Li4Fe2OF8 (Cc)

The starting structure is Materials Project mp-776522.

Method
VASP relaxed the atoms and the lattice in PBE+U, with PBE PAW potentials (Li_sv, O, F, Fe_pv), a 520 eV cutoff, Gaussian smearing of 0.05 eV, U = 5.3 eV on Fe d and 5×5×2 k-points along the computed cell's own vectors. r2SCAN was run once at that geometry, with no U, from the same starting spins. The spins are collinear and spin–orbit coupling is left out, so no moment has an orbital part. An atom's moment is the part within a sphere round it, so the atoms' moments needn't add up to the cell's. In a test, such moments on V to Ni lay typically 0.2 to 0.4 μB from measured ordered moments. In a test, a search of spin orders like the one below ended with antiparallel spins for three in four known antiferromagnets, and with parallel ones for seven in eight ferromagnets.

Computing times, on virtual CPUs of a shared server
Method | k-points | Work | Runs | Total CPU time
PBE+U (VASP) | 5×5×2 | 1 cell of 30 atoms, relaxed | 6 | 7.3 h
r2SCAN (VASP) | 5×5×2 | 1 cell of 30 atoms, fixed geometry | 1 | 1.9 h
A total includes any relaxation, mostly from another method's geometry, and further runs for band edges, spin states, other properties or references, whose cells and meshes can differ.

The PBE+U formation energy is against the pure elements, each relaxed by the same method but with no U on Fe. It includes the fitted corrections of Wang et al. (2021) that the Materials Project uses: −0.687 eV for each O, −0.462 eV for each F and −2.256 eV for each Fe. In a test on known compounds, such values lay typically 0.05 eV per atom from measured enthalpies, and over 0.18 in one case of ten. It doesn't show whether the crystal is stable against other compounds.

Structure
The crystal is monoclinic, Cc (No. 9), with a = 8.795 Å, b = 5.121 Å, c = 13.993 Å, β = 90.0°. These and the sites are of the conventional cell, and the computed one has 30 atoms.

Element | Site | Position | Spin moment in PBE+U (μB) | Spin moment in r2SCAN (μB)
Li | 4a | 0.3249, 0.0009, 0.8069 | 0.00 | 0.00
Li | 4a | 0.3377, 0.0043, 0.5138 | 0.00 | 0.00
Li | 4a | 0.1640, 0.5223, 0.1930 | 0.00 | 0.00
Li | 4a | 0.1726, 0.5039, 0.4855 | 0.00 | 0.00
O | 4a | 0.1333, 0.1282, 0.7497 | 0.00 | 0.00
F | 4a | 0.3404, 0.3621, 0.2512 | 0.00 | −0.01
F | 4a | 0.3421, 0.6830, 0.4128 | −0.07 | −0.08
F | 4a | 0.4884, 0.1669, 0.4178 | −0.09 | −0.11
F | 4a | 0.1742, 0.1563, 0.4182 | −0.08 | −0.11
F | 4a | 0.1640, 0.1856, 0.0797 | 0.09 | 0.11
F | 4a | 0.4916, 0.1873, 0.7476 | 0.00 | 0.00
F | 4a | 0.0111, 0.6653, 0.0822 | 0.08 | 0.11
F | 4a | 0.3311, 0.6475, 0.0859 | 0.07 | 0.08
Fe | 4a | 0.0096, 0.0034, 0.6488 | 4.34 | 4.18
Fe | 4a | 0.0076, 0.0066, 0.8502 | −4.34 | −4.18

Results
Net spin moment of the 30-atom cell: PBE+U gives 0.00 μB, r2SCAN gives 0.00 μB
Formation energy: PBE+U gives −2.811 eV/atom
Volume: PBE+U gives 10.50 Å³ per atom

In PBE+U the state given has antiparallel spins that cancel, and a gap at the computed k-points. Its spins started with sizes of 5 μB on Fe. The crystal was first relaxed from a start with parallel spins, and two other patterns of signs were then tried at that geometry. The lower lay 35 meV per atom of Fe below the first state, so it was relaxed in its turn and is the one given. The first had parallel spins, with a net moment of 20.00 μB for this cell. An order that wasn't tried may lie lower. The relaxation kept the symmetry of the atoms and their starting spins. Any distortions of under 0.02 Å were then averaged out.